Relaxed structures: SrCd2Sb2

The outermost plane of Sb on both faces of a (11-20) film of SrCd2Sb2 was replaced by P or As. The film has 20 atoms in its cell. They relaxed, at the in-plane lattice that an earlier step gave it.

A (11-20) film of SrCd2Sb2, about 9 Å thick, relaxed in PBEsol (VASP):
20
Lattice="7.7368 0 0 0 8.1512 0 0 0 20.059" pbc="T T F"
Sb 5.703 1.436 6.268
Sb 2.033 6.715 6.268
Sr 0 4.076 6.7
Cd 2.934 1.183 6.843
Cd 4.803 6.968 6.843
Sr 0 0 8.627
Cd 4.945 2.658 8.753
Cd 2.792 5.494 8.753
Sb 1.904 2.773 8.926
Sb 5.833 5.379 8.926
Sb 5.833 1.303 11.133
Sb 1.904 6.848 11.133
Cd 2.792 1.418 11.306
Cd 4.945 6.733 11.306
Sr 0 4.076 11.432
Cd 4.803 2.892 13.216
Cd 2.934 5.259 13.216
Sr 0 0 13.359
Sb 2.033 2.639 13.791
Sb 5.703 5.512 13.791

A (11-20) film of SrCd2Sb2, about 9 Å thick, relaxed in PBE+D3(BJ) (CP2K):
20
Lattice="7.7368 0 0 0 8.1512 0 0 0 20.059" pbc="T T F"
Sb 5.733 1.428 6.185
Sb 2.003 6.723 6.185
Sr 0 4.076 6.636
Cd 2.924 1.226 6.747
Cd 4.813 6.925 6.747
Sr 0 0 8.607
Cd 4.933 2.63 8.722
Cd 2.804 5.521 8.722
Sb 1.881 2.78 8.916
Sb 5.856 5.371 8.916
Sb 5.856 1.296 11.143
Sb 1.881 6.856 11.143
Cd 2.804 1.445 11.337
Cd 4.933 6.706 11.337
Sr 0 4.076 11.452
Cd 4.813 2.849 13.312
Cd 2.924 5.302 13.312
Sr 0 0 13.423
Sb 2.003 2.647 13.874
Sb 5.733 5.504 13.874

A (11-20) film of SrCd2Sb2, about 9 Å thick, with P for the outermost Sb, relaxed in PBEsol (VASP):
20
Lattice="7.7368 0 0 0 8.1512 0 0 0 20.5224" pbc="T T F"
P 5.616 1.336 6.858
Sr 0 4.076 6.925
P 2.121 6.815 6.858
Cd 3.004 1.122 7.181
Cd 4.733 7.029 7.181
Sr 0 0 8.727
Cd 4.978 2.614 9.009
Cd 2.759 5.537 9.009
Sb 1.888 2.813 9.129
Sb 5.849 5.338 9.129
Sb 5.849 1.263 11.393
Sb 1.888 6.888 11.393
Cd 2.759 1.462 11.513
Cd 4.978 6.69 11.513
Sr 0 4.076 11.795
Cd 4.733 2.954 13.341
Cd 3.004 5.198 13.341
Sr 0 0 13.597
P 2.121 2.739 13.664
P 5.616 5.412 13.664

A (11-20) film of SrCd2Sb2, about 9 Å thick, with P for the outermost Sb, relaxed in PBE+D3(BJ) (CP2K):
20
Lattice="7.7368 0 0 0 8.1512 0 0 0 20.5224" pbc="T T F"
P 5.641 1.353 6.801
Sr 0 4.076 6.84
P 2.096 6.798 6.801
Cd 2.996 1.143 7.08
Cd 4.741 7.008 7.08
Sr 0 0 8.712
Cd 4.952 2.604 8.992
Cd 2.785 5.547 8.992
Sb 1.858 2.809 9.111
Sb 5.879 5.342 9.111
Sb 5.879 1.266 11.411
Sb 1.858 6.885 11.411
Cd 2.785 1.472 11.53
Cd 4.952 6.68 11.53
Sr 0 4.076 11.81
Cd 4.741 2.932 13.443
Cd 2.996 5.219 13.443
Sr 0 0 13.683
P 2.096 2.723 13.721
P 5.641 5.428 13.721

A (11-20) film of SrCd2Sb2, about 9 Å thick, with As for the outermost Sb, relaxed in PBEsol (VASP):
20
Lattice="7.7368 0 0 0 8.1512 0 0 0 20.5224" pbc="T T F"
As 5.659 1.384 6.739
As 2.078 6.767 6.739
Sr 0 4.076 6.924
Cd 2.986 1.137 7.141
Cd 4.751 7.014 7.141
Sr 0 0 8.775
Cd 4.96 2.636 9.005
Cd 2.777 5.515 9.005
Sb 1.892 2.793 9.137
Sb 5.845 5.358 9.137
Sb 5.845 1.282 11.385
Sb 1.892 6.869 11.385
Cd 2.777 1.439 11.518
Cd 4.96 6.712 11.518
Sr 0 4.076 11.748
Cd 4.751 2.938 13.381
Cd 2.986 5.213 13.381
Sr 0 0 13.598
As 2.078 2.691 13.784
As 5.659 5.46 13.784

A (11-20) film of SrCd2Sb2, about 9 Å thick, with As for the outermost Sb, relaxed in PBE+D3(BJ) (CP2K):
20
Lattice="7.7368 0 0 0 8.1512 0 0 0 20.5224" pbc="T T F"
As 5.684 1.391 6.673
As 2.053 6.761 6.673
Sr 0 4.076 6.846
Cd 2.975 1.164 7.048
Cd 4.761 6.987 7.048
Sr 0 0 8.757
Cd 4.942 2.619 8.981
Cd 2.794 5.532 8.981
Sb 1.865 2.795 9.123
Sb 5.872 5.356 9.123
Sb 5.872 1.281 11.399
Sb 1.865 6.871 11.399
Cd 2.794 1.457 11.541
Cd 4.942 6.694 11.541
Sr 0 4.076 11.765
Cd 4.761 2.911 13.474
Cd 2.975 5.24 13.474
Sr 0 0 13.676
As 2.053 2.685 13.849
As 5.684 5.466 13.849
